Li2PtS2 (Cmc21)

This crystal was built from Na2PtS2 (Cmc21) by replacing Na by Li.

r2SCAN: meta-GGA DFT (our DFT code), gave the structure
G0W0@HSE06: many-body GW (VASP), at the r2SCAN geometry
PBEsol: plane-wave DFT (our DFT code), relaxed for itself

Computing times, on virtual CPUs of a shared AMD EPYC server
Method | k-points | One run
r2SCAN (our DFT code) | 7×7×2 | 63 s on 1 CPU
PBEsol (our DFT code) | 7×7×2 | 35 s on 1 CPU
r2SCAN+SOC (our DFT code) | 7×7×2 | 1.7 min on 1 CPU
TASK (GPAW) | 7×7×2 | not given
SCAN0 (VASP) | 4×4×1 | not given
HSE06 (VASP) | 4×4×1 | not given
G0W0@HSE06 (VASP) | 4×4×1 | not given
evGW0@PBEsol (VASP) | 4×4×1 | not given
G0W0+BSE (VASP) | 9×9×3 | not given
One run is the wall time to compute the 10-atom cell from scratch, at fixed geometry with those k-points, plus any analysis of its bands, orbitals and charges, which differs between methods. The time of a method with +BSE in its name includes its semilocal bands and screening, but not the run whose gap it borrows.

The G0W0@HSE06 gap is rough, as its basis and k-mesh aren't fully converged. Spin-orbit coupling is left out of the properties listed below, though the crystal holds Pt. The formation energy's elemental references include the S8 molecule.

{"space_group": "Cmc21 (No. 36)", "abc_angstrom": [3.511, 9.134, 10.304], "angles": [90, 90, 90], "sites": [["Li", "4a", 0, 0.0592, 0.0032], ["Li", "4a", 0, 0.6711, 0.2841], ["S", "4a", 0, 0.0528, 0.7483], ["S", "4a", 0, 0.2358, 0.4912], ["Pt", "4a", 0, 0.3563, 0.1195]]}

Property | r2SCAN | G0W0@HSE06 | PBEsol
Band gap (eV) | 1.25 | 2.49 | 0.95
Formation energy (eV/atom) | −1.048 | n/a | −0.943
Volume per atom (Å³) | 16.52 | n/a | 15.98
Mean static permittivity | 39.5 | n/a | 26.0
Bulk modulus (GPa) | n/a | n/a | 49

In r2SCAN the gap is indirect; the valence edge is mainly S p and Pt d; the conduction edge is mainly Pt d and S p. The self-consistent evGW0@PBEsol in the program VASP gives a band gap of 2.05 eV. The machine-learned potential PET-OMat-S has no result, as it relaxes the crystal to another structure. Excitons were added by the Bethe-Salpeter equation (G0W0+BSE, in VASP), on r2SCAN bands moved rigidly to the gap of G0W0@HSE06. In tests, such excitons' binding energies lay 10 to 90% above those of published calculations. The ions are held still. In a polar crystal their screening weakens the real binding, at times severalfold if it is well under 1 eV. In G0W0+BSE, the lowest direct exciton's binding energy is 0.52 eV. The binding energy counts from the smallest direct gap, and that exciton is dark or weak.

At 0 K, r2SCAN finds no imaginary vibration at the zone centre.